Ag3PTe4 (P-43m)

Ag3PTe4 was built from Cu3PS4 (P-43m) by replacing Cu by Ag, then replacing S by Te.

Method
We optimised the atoms and lattice with plane-wave r2SCAN in VASP, keeping the symmetry. We then ran the hybrid HSE06 (VASP) on the result. For comparison we relaxed it with PBEsol (VASP).

Computing times, on virtual CPUs of a shared AMD EPYC server
Method | k-points | One run
r2SCAN (VASP) | 7×7×7 | not given
r2SCAN (GPAW) | 7×7×7 | 9.1 min on 8 CPUs
PBEsol (VASP) | 7×7×7 | not given
SCAN (GPAW) | 7×7×7 | 7.1 min on 8 CPUs
TASK (VASP) | 7×7×7 | not given
HSE06 (VASP) | 6×6×6 | not given
HSEsol (VASP) | 4×4×4 | not given
One run is the wall time to compute the 8-atom cell from scratch, at fixed geometry with those k-points, plus any analysis of its bands, orbitals and charges, which differs between methods. HSE06 (VASP) takes its exact exchange from every second k-point along each axis.

The formation energy's elemental references include orthorhombic P. HSE06 tends to make a metal's bands too wide and its moments too large, so a GGA is often nearer to measurement. The density of states is a broadened average over interpolated bands, and can be 20% or more from the value at the Fermi level itself.

Structure
The crystal is cubic (P-43m). Its primitive cell in extended XYZ format, in Å:
8
Lattice="6.2576 0 0 0 6.2576 0 0 0 6.2576" pbc="T T T"
P 0 0 0
Te 1.471 1.471 1.471
Te 1.471 4.787 4.787
Te 4.787 4.787 1.471
Te 4.787 1.471 4.787
Ag 0 3.129 3.129
Ag 3.129 0 3.129
Ag 3.129 3.129 0

Stability
At 0 K, local-orbital PBEsol in the program SIESTA finds no imaginary vibration at the zone centre. In r2SCAN it is unstable against its elements.

Properties
Method | Formation energy (eV/atom) | Volume per atom (Å³) | Density of states at E_F (states/eV per atom)
r2SCAN | 0.046 | 30.63 | 0.43
HSE06 | n/a | n/a | 0.28
PBEsol | 0.107 | 29.57 | 0.50

It has no band gap in r2SCAN, and the states at the Fermi level are mainly Te p and Ag d. It has none in HSE06 either.